Orthorhombic LaGaTe2 from first principles

This crystal was built from LaGaSe2 (Pmn21) by replacing Se by Te.

The geometry is from r2SCAN (VASP, 450 eV cutoff) under symmetry constraints. Single-point runs followed with the hybrid HSE06 (VASP) and LDA+SOC (GPAW). Values from PBEsol (VASP) follow a separate relaxation.

Computing times, on virtual CPUs of a shared Intel Xeon server
Method | k-points | One run
r2SCAN (VASP) | 7×4×5 | not given
PBEsol (VASP) | 7×4×5 | not given
LDA+SOC (GPAW) | 7×4×5 | 2.8 min on 2 CPUs
MS-PBEl (VASP) | 7×4×5 | not given
TPSS (VASP) | 7×4×5 | not given
HSE06 (VASP) | 4×2×3 | not given
One run is the wall time to compute the 8-atom cell from scratch, at fixed geometry with those k-points, plus any analysis of its bands, orbitals and charges, which differs between methods.

Optical values are for the mean permittivity over polarisations, from direct transitions, broadened by 0.1 eV or more, and lack excitons, local fields and phonons. They have a k-mesh of their own (10×6×8), which can leave them a few per cent off. For HSE06 they come from the transitions of r2SCAN, all moved by the difference between the direct gaps, which can jump by a few tenths of an eV where that gap changes its k-point or its bands. The onset of absorption is not the band gap. In tests on known crystals, it was typically 23% too low in PBEsol and 8% too low in r2SCAN, but 9% too high with the hybrid HSE06. In tests on known crystals, the index and extinction at 193 nm were typically 0.1 off, and at times 0.6. A method whose gap is too narrow can find absorption in a crystal that is really transparent at that wavelength.

The crystal is orthorhombic (Pmn21). Its primitive cell in POSCAR format:
LaGaTe2
1.0
4.5443 0 0
0 8.344 0
0 0 6.301
Ga Te La
2 4 2
Direct
0 0.69 0.8662
0.5 0.31 0.3662
0 0.0764 0.5087
0.5 0.9236 0.0087
0 0.5662 0.2625
0.5 0.4338 0.7625
0 0.2087 0.0124
0.5 0.7913 0.5124

At 0 K, the machine-learned potential MACE-MPA-0 finds no imaginary vibration in a supercell of 64 atoms.

Property | r2SCAN | HSE06 | PBEsol | LDA+SOC
Band gap (eV) | 1.45 | 1.74 | 1.19 | 1.05
Formation energy (eV/atom) | −1.260 | n/a | −1.096 | n/a
Volume per atom (Å³) | 29.86 | n/a | 28.31 | n/a
Onset of strong absorption (10 per μm), in eV | 1.79 | 2.05 | 1.53 | n/a
Reflectance at 589 nm (%) | 45.2 | 42.8 | 51.1 | n/a
Refractive index at 589 nm | 4.81 | 4.71 | 5.19 | n/a
Extinction coefficient at 193 nm | 2.24 | 2.43 | 2.27 | n/a
Harmonic-mean electron mass (m_e) | 0.376 | n/a | n/a | 0.498
Harmonic-mean hole mass (m_e) | 0.46 | n/a | n/a | 0.41

In r2SCAN the gap is direct; the valence edge is mainly Te p; the conduction edge is mainly La d and Ga p.